Crystal record: La2TiCo16 (R3m)

The starting structure is Materials Project mp-1223096.

Method
VASP relaxed the atoms and the lattice in PBE, with PBE PAW potentials (Ti_pv, Co, La), a 520 eV cutoff, Gaussian smearing of 0.1 eV and 4×4×4 k-points along the computed cell's own vectors. The spins are collinear and spin–orbit coupling is left out, so no moment has an orbital part. An atom's moment is the part within a sphere round it, so the atoms' moments needn't add up to the cell's. In a test, such moments on V to Ni lay typically 0.2 to 0.4 μB from measured ordered moments.

Computing times, on virtual CPUs of a shared Intel Xeon server
Method | k-points | Work | Runs | Total CPU time
PBE (VASP) | 4×4×4 | 1 cell of 19 atoms, relaxed | 2 | 47 min
A total includes any relaxation, mostly from another method's geometry, and further runs for band edges, spin states, other properties or references, whose cells and meshes can differ.

The PBE formation energy is against the pure elements, each relaxed by the same method, and has no fitted corrections. In a test on known compounds, such values lay typically 0.05 eV per atom from measured enthalpies, and over 0.18 in one case of ten. It doesn't show whether the crystal is stable against other compounds.

Structure
The crystal is trigonal (R3m). Its 19-atom cell in extended XYZ format, in Å:
19
Lattice="4.2223 2.4378 4.0836 -4.2223 2.4378 4.0836 0 -4.8755 4.0836" pbc="T T T"
Ti 0 0 1.14
Co -1.798 -2.431 8.154
Co -1.207 2.773 8.154
Co 3.005 -0.342 8.154
Co -3.005 -0.342 8.154
Co 1.207 2.773 8.154
Co 1.798 -2.431 8.154
Co 0 2.4 10.215
Co 2.078 -1.2 10.215
Co -2.078 -1.2 10.215
Co 2.159 1.246 6.29
Co 0 -2.493 6.29
Co -2.159 1.246 6.29
Co -2.171 -1.253 5.975
Co 0 2.506 5.975
Co 2.171 -1.253 5.975
Co 0 0 11.05
La 0 0 8.012
La 0 0 4.318

Spin moments in μB, in the same order of atoms:
PBE: −0.67 1.50 1.50 1.50 1.50 1.50 1.50 1.40 1.40 1.40 1.34 1.34 1.34 1.38 1.38 1.38 1.34 −0.24 −0.23

Results
Net spin moment of the 19-atom cell: PBE gives 20.58 μB
Formation energy: PBE gives −0.088 eV/atom
Volume: PBE gives 13.27 Å³ per atom

In PBE the state given has antiparallel spins that don't cancel, and no gap or one of under 0.1 eV. Its spins started with sizes of 2.5 μB on Co. The crystal was relaxed from a start with parallel spins. No other order was tried, so the true one is left open. The relaxation kept the symmetry of the atoms and their starting spins. Any distortions of under 0.02 Å were then averaged out.

Experiment
The measured saturation moment per atom is 1.121 μB (Appl. Phys. Lett. 71, 1869, 1997; on samples of about this composition whose sites are disordered; it includes the orbital moment), while PBE gives 1.08 μB.